Relaxed structures: Zn2SeTe

In Zn2SeTe, a fraction x of the Se atoms was replaced by S. Every composition used one cell of 8 atoms with 2 of these sites, and the atoms and the lattice relaxed.

Zn2SeTe (I-42d), relaxed in PBEsol (VASP):
{"group": "I-42d", "cell": {"a": 5.855, "c": 11.692}, "sites": [["Se", "4b", 0, 0, 0.5], ["Te", "4a", 0, 0, 0], ["Zn", "8d", 0.2264, 0.75, 0.625]]}

Zn2SeTe (I-42d), relaxed in SG4 (VASP):
{"group": "I-42d", "cell": {"a": 5.851, "c": 11.682}, "sites": [["Se", "4b", 0, 0, 0.5], ["Te", "4a", 0, 0, 0], ["Zn", "8d", 0.226, 0.75, 0.625]]}

Zn2SeTe (I-42d), relaxed in PBEsol0 (VASP):
{"group": "I-42d", "cell": {"a": 5.845, "c": 11.677}, "sites": [["Se", "4b", 0, 0, 0.5], ["Te", "4a", 0, 0, 0], ["Zn", "8d", 0.2261, 0.75, 0.625]]}

Zn4SeSTe2 (I-4), relaxed in SG4 (VASP):
{"group": "I-4", "cell": {"a": 5.78, "c": 11.522}, "sites": [["S", "2d", 0, 0.5, 0.75], ["Se", "2b", 0, 0, 0.5], ["Te", "2a", 0, 0, 0], ["Te", "2c", 0, 0.5, 0.25], ["Zn", "8g", 0.2172, 0.741, 0.6284]]}

Zn4SeSTe2 (I-4), relaxed in r2SCAN (GPAW):
{"group": "I-4", "cell": {"a": 5.802, "c": 11.581}, "sites": [["S", "2d", 0, 0.5, 0.75], ["Se", "2b", 0, 0, 0.5], ["Te", "2a", 0, 0, 0], ["Te", "2c", 0, 0.5, 0.25], ["Zn", "8g", 0.2183, 0.7413, 0.6282]]}

Zn4SeSTe2 (I-4), relaxed in PBEsol0 (VASP):
{"group": "I-4", "cell": {"a": 5.776, "c": 11.524}, "sites": [["S", "2d", 0, 0.5, 0.75], ["Se", "2b", 0, 0, 0.5], ["Te", "2a", 0, 0, 0], ["Te", "2c", 0, 0.5, 0.25], ["Zn", "8g", 0.2179, 0.7416, 0.6282]]}

Zn2STe (I-42d), relaxed in SG4 (VASP):
{"group": "I-42d", "cell": {"a": 5.711, "c": 11.361}, "sites": [["S", "4b", 0, 0, 0.5], ["Te", "4a", 0, 0, 0], ["Zn", "8d", 0.2085, 0.75, 0.625]]}

Zn2STe (I-42d), relaxed in r2SCAN (GPAW):
{"group": "I-42d", "cell": {"a": 5.732, "c": 11.431}, "sites": [["S", "4b", 0, 0, 0.5], ["Te", "4a", 0, 0, 0], ["Zn", "8d", 0.21, 0.75, 0.625]]}
